Relaxed structures: BaPd2SbBi

Films of BaPd2SbBi with (010) faces were cut to different thicknesses. Each has the bulk's composition, and bare surfaces. Indices refer to the conventional cell of the ordered crystal (Pmm2). On the tetragonal axes of the simpler crystal in which Sb and Bi aren't told apart, (010) is of the type {100}. The in-plane lattice was held at the bulk's, and all atoms relaxed.

The (010) surface of BaPd2SbBi (Pmm2), 7.3 Å film, relaxed in PBE:
15
Lattice="10.9695 0 0 0 4.8685 0 0 0 17.8783" pbc="T T F"
Bi 5.502 0 6.273
Ba 2.664 2.434 6.481
Sb 9.635 2.434 6.556
Pd 10.777 0 6.837
Pd 6.897 2.434 6.762
Bi 1.516 0 8.939
Pd 4.354 0 8.939
Ba 8.231 0 8.939
Sb 5.397 2.434 8.939
Pd 10.965 2.434 8.939
Pd 10.777 0 11.041
Pd 6.897 2.434 11.117
Sb 9.635 2.434 11.322
Ba 2.664 2.434 11.397
Bi 5.502 0 11.605

The (010) surface of BaPd2SbBi (Pmm2), 12.2 Å film, relaxed in PBE:
25
Lattice="10.9695 0 0 0 4.8685 0 0 0 22.7566" pbc="T T F"
Bi 5.563 0 6.242
Sb 9.66 2.434 6.494
Ba 2.613 2.434 6.566
Pd 6.949 2.434 6.735
Pd 10.749 0 6.917
Pd 4.249 0 8.747
Sb 5.469 2.434 8.922
Pd 10.938 2.434 8.885
Ba 8.262 0 8.955
Bi 1.424 0 9.072
Bi 5.42 0 11.378
Pd 10.868 0 11.378
Ba 2.703 2.434 11.378
Pd 6.867 2.434 11.378
Sb 9.62 2.434 11.378
Bi 1.424 0 13.684
Ba 8.262 0 13.801
Sb 5.469 2.434 13.834
Pd 10.938 2.434 13.872
Pd 4.249 0 14.01
Pd 10.749 0 15.84
Pd 6.949 2.434 16.021
Ba 2.613 2.434 16.191
Sb 9.66 2.434 16.262
Bi 5.563 0 16.515

The (010) surface of BaPd2SbBi (Pmm2), 17.1 Å film, relaxed in PBE:
35
Lattice="10.9695 0 0 0 4.8685 0 0 0 27.6349" pbc="T T F"
Bi 5.57 0 6.214
Sb 9.665 2.434 6.438
Ba 2.574 2.434 6.57
Pd 6.96 2.434 6.719
Pd 10.762 0 6.932
Pd 4.219 0 8.698
Pd 10.94 2.434 8.814
Ba 8.273 0 8.93
Sb 5.452 2.434 8.889
Bi 1.388 0 9.137
Bi 5.457 0 11.306
Sb 9.63 2.434 11.345
Ba 2.695 2.434 11.431
Pd 6.893 2.434 11.352
Pd 10.86 0 11.525
Bi 1.404 0 13.817
Pd 4.225 0 13.817
Ba 8.283 0 13.817
Sb 5.558 2.434 13.817
Pd 10.9 2.434 13.817
Pd 10.86 0 16.11
Ba 2.695 2.434 16.204
Bi 5.457 0 16.329
Pd 6.893 2.434 16.283
Sb 9.63 2.434 16.29
Bi 1.388 0 18.498
Ba 8.273 0 18.705
Sb 5.452 2.434 18.746
Pd 10.94 2.434 18.82
Pd 4.219 0 18.937
Pd 10.762 0 20.703
Pd 6.96 2.434 20.916
Ba 2.574 2.434 21.065
Sb 9.665 2.434 21.197
Bi 5.57 0 21.421
